Relaxed structures: PbBiO2Cl

Shear strain was applied to PbBiO2Cl between [010] and [001]. The strain is the decrease of the right angle between them, in hundredths of a radian. Only the atoms relaxed in the strained cells.

PbBiO2Cl (Cmcm), relaxed in PBE (GPAW):
{"group": "Cmcm", "cell": {"a": 5.704, "b": 12.692, "c": 5.645}, "sites": [["Bi", "4c", 0, 0.0874, 0.75], ["Cl", "4c", 0, 0.2557, 0.25], ["O", "8e", 0.2369, 0, 0], ["Pb", "4c", 0, 0.3938, 0.75]]}

PbBiO2Cl (Cmcm), +2.25% shear strain between [010] and [001], relaxed in PBE (GPAW):
{"group": "C2/m", "cell": {"a": 12.693, "b": 5.704, "c": 5.645, "beta": 91.29}, "sites": [["Bi", "4i", 0.0874, 0, 0.7549], ["Cl", "4i", 0.2442, 0.5, 0.7533], ["O", "4g", 0, 0.2365, 0], ["O", "4h", 0, 0.2373, 0.5], ["Pb", "4i", 0.1062, 0.5, 0.2558]]}

PbBiO2Cl (Cmcm), +4.5% shear strain between [010] and [001], relaxed in PBE (GPAW):
{"group": "C2/m", "cell": {"a": 12.695, "b": 5.704, "c": 5.647, "beta": 92.58}, "sites": [["Bi", "4i", 0.0875, 0, 0.7598], ["Cl", "4i", 0.2441, 0.5, 0.7565], ["O", "4g", 0, 0.236, 0], ["O", "4h", 0, 0.2378, 0.5], ["Pb", "4i", 0.1061, 0.5, 0.2615]]}

PbBiO2Cl (Cmcm), +6.75% shear strain between [010] and [001], relaxed in PBE (GPAW):
{"group": "C2/m", "cell": {"a": 12.699, "b": 5.704, "c": 5.648, "beta": 93.87}, "sites": [["Bi", "4i", 0.0876, 0, 0.7645], ["Cl", "4i", 0.2438, 0.5, 0.7597], ["O", "4g", 0, 0.2356, 0], ["O", "4h", 0, 0.2384, 0.5], ["Pb", "4i", 0.106, 0.5, 0.2671]]}
